Li3Tl2Br5 (C2/m)

The starting structure is a calculated one, made by putting other elements into a structure from the Materials Project or the Crystallography Open Database and relaxing it with the learned potential PET-OMat.

Method
Structure relaxed by HSE06 in our DFT code. Also run on that structure: r2SCAN+SOC (our DFT code). Relaxed separately: r2SCAN (our DFT code).

Computing times, on virtual CPUs of a shared AMD EPYC server
Method | k-points | One run
HSE06 (our DFT code) | 7×7×7 | 74 s on 12 CPUs
r2SCAN (our DFT code) | 7×7×7 | 2.6 min on 1 CPU
r2SCAN+SOC (our DFT code) | 7×7×7 | 89 s on 4 CPUs
HISS (our DFT code) | 4×4×4 | 78 s on 2 CPUs
One run is the wall time to compute the 10-atom cell from scratch, at fixed geometry with those k-points, plus any analysis of its bands, orbitals and charges, which differs between methods. Semilocal runs correct the energies, forces and stresses of HISS (our DFT code) for a coarse k-mesh, and a single run's time leaves them out.

The formation energy's elemental references include the Br2 molecule.

Structure
The crystal is monoclinic (C2/m). Its primitive cell in POSCAR format:
Li3Tl2Br5
1.0
0 -4.2475 0
-7.368 2.1237 -0.0072
-2.748 2.1237 -9.1049
Li Br Tl
3 5 2
Direct
0 0 0
0.56 0.815 0.3051
0.44 0.185 0.6949
0.5 0.5 0.5
0.8543 0.9984 0.7103
0.1457 0.0016 0.2897
0.6024 0.2729 0.9319
0.3976 0.7271 0.0681
0.8176 0.3804 0.2548
0.1824 0.6196 0.7452

Tl has 7 Br at 3.39 to 3.45 Å.

Stability
At 0 K, PBEsol in our DFT code finds no imaginary vibration at the zone centre.

Properties
Band gap (eV): HSE06 gives 4.00, r2SCAN gives 3.56, r2SCAN+SOC gives 3.25
Formation energy (eV/atom): HSE06 gives −1.413, r2SCAN gives −1.518
Volume per atom (Å³): HSE06 gives 28.49, r2SCAN gives 27.82
Harmonic-mean electron mass (m_e): r2SCAN gives 0.625, r2SCAN+SOC gives 0.797
Harmonic-mean hole mass (m_e): r2SCAN gives 0.70, r2SCAN+SOC gives 0.70

In HSE06 the gap is indirect. Local-orbital LDA in the program SIESTA has no result, as it relaxes the parent to another structure.